Crystal record: Co4SSe3 (Pmn21)

This crystal was built from Mg4SSe3 (Pmn21) by replacing Mg by Co.

VASP relaxed the cell in r2SCAN, with PBE PAW potentials (S, Co, Se), a 450 eV cutoff, Gaussian smearing of 0.1 eV. That geometry also served for MS0 (VASP). A copy was also relaxed with PBEsol (VASP) and the machine-learned potential PET-OMat-S.

Computing times, on virtual CPUs of a shared Intel Xeon server
Method | k-points | One run
r2SCAN (VASP) | 4×4×5 | not given
r2SCAN (GPAW) | 4×4×5 | 17 min on 8 CPUs
PBEsol (VASP) | 4×4×5 | not given
MS0 (VASP) | 4×4×5 | not given
LAK (VASP) | 4×4×5 | not given
PET-OMat-S | n/a | under 1 s on 1 CPU
One run is the wall time to compute the 16-atom cell from scratch, at fixed geometry with those k-points, plus any analysis of its bands, orbitals and charges, which differs between methods.

A machine-learned potential finds that this structure, once disturbed, distorts and gains at least 7 meV per atom. The properties listed below are for a state with no moment on Co. The formation energy's elemental references include the S8 molecule. MS0 is the first meta-GGA “made simple”. The density of states is a broadened average over interpolated bands, and can be 20% or more from the value at the Fermi level itself.

data_Co4SSe3
_symmetry_space_group_name_H-M 'Pmn21'
_symmetry_Int_Tables_number 31
_cell_length_a 6.846
_cell_length_b 6.043
_cell_length_c 6.046
_cell_angle_alpha 90
_cell_angle_beta 90
_cell_angle_gamma 90
loop_
_atom_site_label
_atom_site_fract_x
_atom_site_fract_y
_atom_site_fract_z
Co1 0 0.8919 0.0376
Co2 0 0.1579 0.4497
Co3 0.1984 0.2954 0.0376
S1 0 0.1601 0.8038
Se1 0 0.796 0.3962
Se2 0.2744 0.3505 0.3972

Property | r2SCAN | PBEsol | PET-OMat-S | MS0
Formation energy (eV/atom) | −0.219 | −0.307 | −0.229 | n/a
Volume per atom (Å³) | 15.63 | 15.14 | 15.90 | n/a
Density of states within 0.4 eV of E_F (states/eV per atom) | 0.59 | 0.68 | n/a | 0.42

It has no band gap in r2SCAN, and the states at the Fermi level are mainly Co d.

At 0 K, PET-OMat-S finds it unstable, with imaginary vibration at the zone centre (down to 48i cm⁻¹).